Computed properties of Ba2SrZr2Nb2O12 (R-3m)

This crystal was derived from Sr3Zr2Nb2O12 (R-3m) by replacing 66.7% of the Sr by Ba in an ordered pattern.

How was it computed?
We optimised the atoms and lattice with plane-wave PBEsol in Quantum ESPRESSO, keeping the symmetry. For comparison we relaxed it with the machine-learned potential SevenNet-l3i5.

Computing times, on virtual CPUs of a shared server
Method | k-points | One run
PBEsol (Quantum ESPRESSO) | 4×4×4 | 2.6 min on 6 CPUs
SevenNet-l3i5 | n/a | 2.1 s on 1 CPU
One run is the wall time to compute the 19-atom cell from scratch, at fixed geometry with those k-points, plus any analysis of its bands, orbitals and charges, which differs between methods.

Where are the atoms?
The crystal is trigonal (R-3m). Its primitive cell in extended XYZ format, in Å:
19
Lattice="2.8941 5.0127 0 -2.8941 5.0127 0 0 -3.3418 9.3098" pbc="T T T"
O 0 5.126 6.996
O 0 5.013 0
O 0 1.558 2.314
O 0 -1.671 4.655
O 1.545 4.234 2.314
O 1.447 0.835 4.655
O -1.545 2.45 6.996
O -1.447 2.506 0
O -1.545 4.234 2.314
O -1.447 0.835 4.655
O 1.545 2.45 6.996
O 1.447 2.506 0
Ba 0 6.684 2.35
Ba 0 0 6.96
Sr 0 0 0
Zr 0 3.342 1.237
Zr 0 3.342 8.073
Nb 0 6.684 5.772
Nb 0 0 3.538

Zr has 6 O at 2.08 Å; Nb has 6 O at 1.98 to 2.01 Å.

What is known of its stability?
At 0 K, SevenNet-l3i5 finds it unstable, with imaginary vibration at the zone centre (down to 79i cm⁻¹).

What does the calculation predict?
Method | Band gap (eV) | Formation energy (eV/atom) | Volume per atom (Å³) | Bulk modulus (GPa)
PBEsol | 2.17 | −3.158 | 14.22 | n/a
SevenNet-l3i5 | n/a | −2.984 | 14.94 | 161

In PBEsol the gap is direct; the valence edge is mainly O p; the conduction edge is mainly Nb d.